Crystal record: NaCd2GaSe4 (Pmn21)

This crystal was built from AgCd2GaS4 (Pmn21) by replacing S by Se, then replacing Ag by Na.

HSE06: hybrid DFT (our DFT code), gave the structure
r2SCAN: meta-GGA DFT (our DFT code), relaxed for itself
MACE-MPA-0+D3(BJ): machine-learned potential, relaxed for itself
TASK: meta-GGA DFT (GPAW), at the HSE06 geometry

Computing times, on virtual CPUs of a shared AMD EPYC server
Method | k-points | One run
HSE06 (our DFT code) | 2×2×3 | 2.2 min on 2 CPUs
r2SCAN (our DFT code) | 3×3×4 | 80 s on 2 CPUs
LAK (VASP) | 3×3×4 | not given
TASK (GPAW) | 3×3×4 | not given
DSH (our DFT code) | 2×2×2 | 86 s on 2 CPUs
MACE-MPA-0+D3(BJ) | n/a | under 1 s on 1 CPU
One run is the wall time to compute the 16-atom cell from scratch, at fixed geometry with those k-points, plus any analysis of its bands, orbitals and charges, which differs between methods. One run of DSH (our DFT code) leaves out the run for its permittivity. Semilocal runs correct the energies, forces and stresses of HSE06 (our DFT code) for a coarse k-mesh, and a single run's time leaves them out.

TASK is a meta-GGA for band gaps, whose exchange depends strongly on the kinetic energy density, with LDA correlation. The HSE06 k-mesh is coarse, which can put its gap about 0.05 eV off.

Band gap (eV): HSE06 gives 2.12, r2SCAN gives 1.68, TASK gives 2.61
Formation energy (eV/atom): HSE06 gives −0.870, r2SCAN gives −0.880, MACE-MPA-0+D3(BJ) gives −0.720
Volume per atom (Å³): HSE06 gives 28.25, r2SCAN gives 28.04, MACE-MPA-0+D3(BJ) gives 27.84
Bulk modulus (GPa): MACE-MPA-0+D3(BJ) gives 40
Harmonic-mean electron mass (m_e): r2SCAN gives 0.158
Harmonic-mean hole mass (m_e): r2SCAN gives 0.46
Shear modulus (GPa): MACE-MPA-0+D3(BJ) gives 10

In HSE06 the gap is direct.

At 0 K, HSE06 finds no imaginary vibration at the zone centre.

{"space_group": "Pmn21 (No. 31)", "abc_angstrom": [8.892, 7.277, 6.984], "angles": [90, 90, 90], "sites": [["Se", "2a", 0, 0.8626, 0.4039], ["Se", "2a", 0, 0.2034, 0.8479], ["Se", "4b", 0.2251, 0.3266, 0.383], ["Ga", "2a", 0, 0.1831, 0.5025], ["Na", "2a", 0, 0.8413, 0.9946], ["Cd", "4b", 0.2543, 0.3271, 0.0024]]}

Na has 4 Se at 2.83 to 2.86 Å; Cd has 4 Se at 2.66 to 2.67 Å; Ga has 4 Se at 2.41 to 2.43 Å.